Relaxed structures: CaNi2In2

One point defect at a time was put into CaNi2In2: Ca-on-Ni antisite; Ca-on-In antisite. The perfect cell has 25 atoms. Its lattice was held, and the atoms relaxed.

A neutral Ca-on-Ni antisite in CaNi2In2 (I4/mmm), 25-atom cell, relaxed in r2SCAN:
{"group": "I4", "cell": {"a": 9.714, "c": 10.414}, "sites": [["Ca", "2a", 0, 0, 0.1837], ["Ca", "2a", 0, 0, 0.6667], ["Ca", "8c", 0.1069, 0.3293, 0.698], ["In", "4b", 0, 0.5, 0.4443], ["In", "8c", 0.0965, 0.8043, 0.4418], ["In", "8c", 0.105, 0.7821, 0.9452], ["Ni", "2a", 0, 0, 0.8962], ["Ni", "8c", 0.0978, 0.2969, 0.298], ["Ni", "8c", 0.1105, 0.3054, 0.0832]]}

A neutral Ca-on-Ni antisite in CaNi2In2 (I4/mmm), 25-atom cell, relaxed in PBEsol:
{"group": "I4", "cell": {"a": 9.632, "c": 10.388}, "sites": [["Ca", "2a", 0, 0, 0.1831], ["Ca", "2a", 0, 0, 0.6633], ["Ca", "8c", 0.1062, 0.3288, 0.6988], ["In", "4b", 0, 0.5, 0.4444], ["In", "8c", 0.0963, 0.8043, 0.4413], ["In", "8c", 0.1048, 0.7821, 0.9469], ["Ni", "2a", 0, 0, 0.8905], ["Ni", "8c", 0.098, 0.2971, 0.2982], ["Ni", "8c", 0.1109, 0.3055, 0.0834]]}

A neutral Ca-on-In antisite in CaNi2In2 (I4/mmm), 25-atom cell, relaxed in r2SCAN:
{"group": "I-4", "cell": {"a": 9.714, "c": 10.414}, "sites": [["Ca", "2b", 0, 0, 0.5], ["Ca", "2c", 0, 0.5, 0.25], ["Ca", "8g", 0.1029, 0.2934, 0.9958], ["In", "2d", 0, 0.5, 0.75], ["In", "8g", 0.0987, 0.7991, 0.7544], ["In", "8g", 0.1015, 0.8014, 0.2523], ["Ni", "4e", 0, 0, 0.1078], ["Ni", "8g", 0.0951, 0.303, 0.6075], ["Ni", "8g", 0.105, 0.2884, 0.3937]]}

A neutral Ca-on-In antisite in CaNi2In2 (I4/mmm), 25-atom cell, relaxed in PBEsol:
{"group": "I-4", "cell": {"a": 9.632, "c": 10.388}, "sites": [["Ca", "2b", 0, 0, 0.5], ["Ca", "2c", 0, 0.5, 0.25], ["Ca", "8g", 0.1031, 0.2939, 0.9958], ["In", "2d", 0, 0.5, 0.75], ["In", "8g", 0.099, 0.799, 0.7548], ["In", "8g", 0.1012, 0.8014, 0.2523], ["Ni", "4e", 0, 0, 0.1078], ["Ni", "8g", 0.0949, 0.3026, 0.6076], ["Ni", "8g", 0.1052, 0.2891, 0.3934]]}
